Relaxed structures: TiVO4

Films of TiVO4 with (100) faces were cut to different thicknesses. Each has the bulk's composition, and bare surfaces. The in-plane lattice was held at the bulk's, and all atoms relaxed.

TiVO4 (I-4m2), spin-polarized, relaxed in PBE (GPAW):
{"group": "I-4m2", "cell": {"a": 3.78, "c": 9.584}, "sites": [["O", "4e", 0, 0, 0.2046], ["O", "4f", 0, 0.5, 0.5391], ["Ti", "2d", 0, 0.5, 0.75], ["V", "2a", 0, 0, 0]]}

The (100) surface of TiVO4 (I-4m2), 3.8 Å film, spin-polarized, relaxed in PBE (GPAW):
12
Lattice="3.7795 0 0 0 9.5845 0 0 0 14.8857" pbc="T T F"
O 0 9.005 6.318
O 1.89 3.056 6.363
O 1.89 6.755 6.532
O 0 5.153 6.666
Ti 0 7.15 6.88
V 1.89 4.823 6.954
V 0 0.03 7.932
Ti 1.89 2.358 8.006
O 1.89 0.361 8.22
O 0 1.963 8.353
O 0 7.849 8.523
O 1.89 4.212 8.567

The (100) surface of TiVO4 (I-4m2), 5.7 Å film, spin-polarized, relaxed in PBE (GPAW):
18
Lattice="3.7795 0 0 0 9.5845 0 0 0 16.7714" pbc="T T F"
O 1.89 6.857 6.099
O 0 5.143 6.24
Ti 0 7.2 6.539
O 0 9.014 6.57
V 1.89 4.848 6.66
O 1.89 3.076 6.764
O 1.89 0.221 8.386
O 0 1.766 8.386
Ti 1.89 2.151 8.386
O 1.89 5.15 8.386
O 0 7.252 8.386
V 0 9.426 8.386
O 1.89 3.076 10.007
V 1.89 4.848 10.112
Ti 0 7.2 10.233
O 0 9.014 10.201
O 0 5.143 10.531
O 1.89 6.857 10.672

The (100) surface of TiVO4 (I-4m2), 7.5 Å film, spin-polarized, relaxed in PBE (GPAW):
24
Lattice="3.7795 0 0 0 9.5845 0 0 0 18.6572" pbc="T T F"
O 1.89 6.74 6.271
O 1.89 3.104 6.434
O 0 9.002 6.435
O 0 5.15 6.499
Ti 0 7.138 6.698
V 1.89 4.811 6.812
V 0 0.004 8.104
O 1.89 0.434 8.222
O 0 1.968 8.187
Ti 1.89 2.368 8.199
O 1.89 4.499 8.527
O 0 7.497 8.454
O 0 9.291 10.13
O 1.89 2.705 10.203
O 0 5.226 10.435
O 1.89 6.76 10.47
Ti 0 7.16 10.458
V 1.89 4.797 10.553
V 0 0.019 11.845
Ti 1.89 2.345 11.96
O 1.89 0.358 12.159
O 1.89 4.21 12.223
O 0 7.896 12.224
O 0 1.948 12.386
